Crystal record: Ba2PdCuSb2 (P-6m2)

This crystal was modelled from Ba2PtCuSb2 (P-6m2) by replacing Pt by Pd.

We optimised the atoms and lattice with plane-wave PBEsol in our DFT code, keeping the symmetry. For comparison we relaxed it with the hybrid HSE06 (our DFT code).

Computing times, on virtual CPUs of a shared AMD EPYC server
Method | k-points | One run
PBEsol (our DFT code) | 10×10×4 | 49 s on 1 CPU
r2SCAN (our DFT code) | 10×10×4 | 87 s on 1 CPU
mBEEF (VASP) | 10×10×4 | not given
HSE06 (our DFT code) | 10×10×4 | 67 s on 8 CPUs
One run is the wall time to compute the 6-atom cell from scratch, at fixed geometry with those k-points, plus any analysis of its bands, orbitals and charges, which differs between methods.

The plasma energy is the unscreened one, from the bands' slopes on the Fermi surface, which was sampled on a fine grid of its own, and not on the k-mesh. It is not the plasmon's energy, which is shifted by transitions between bands. Among metals that have been measured, Drude fits to optical data mostly come within 10% of such values for simple and noble metals. They are up to about 40% lower for transition metals and their compounds, and lower still for strongly correlated ones. The mean over directions is a root mean square, and can be far from the value in any one direction: here the values in the basal plane and along c differ more than tenfold. In so anisotropic a metal, the value for the direction that conducts least is rough, and can be off twofold or more. The resistivity is only the part that phonons cause in a perfect, ordered crystal, by the Boltzmann equation with harmonic phonons and no thermal expansion. In tests, half of 74 compounds measured 1.1 to 2 times r2SCAN's value, or 1.2 to 2.1 times PBEsol's, in part from their defects. A quarter measured more, carbides often several times as much, and a few about a third less than was computed. The mean over directions is the inverse of the mean conductivity, and is near a polycrystal's value. HSE06 tends to make a metal's bands too wide and its moments too large, so a GGA is often nearer to measurement.

The crystal is hexagonal (P-6m2). Its primitive cell in JSON:
{"lattice_angstrom": [[4.5381, 0.0, 0.0], [-2.269, 3.9301, 0.0], [0.0, 0.0, 9.6278]], "species": ["Cu", "Sb", "Sb", "Ba", "Ba", "Pd"], "fractional": [[0.6667, 0.3333, 0.5], [0.3333, 0.6667, 0.5], [0.6667, 0.3333, 0.0], [0.0, 0.0, 0.2472], [0.0, 0.0, 0.7528], [0.3333, 0.6667, 0.0]]}

Method | Formation energy (eV/atom) | Volume per atom (Å³) | Resistivity from phonons at 300 K (mean over directions), in μΩ cm | Drude plasma energy (mean over directions), in eV
PBEsol | −0.810 | 28.62 | 27.1 | 3.08
HSE06 | −0.983 | 29.84 | n/a | n/a

It has no band gap in PBEsol. It has none in HSE06 either.

At 0 K, PBEsol finds no imaginary vibration in a supercell of 108 atoms.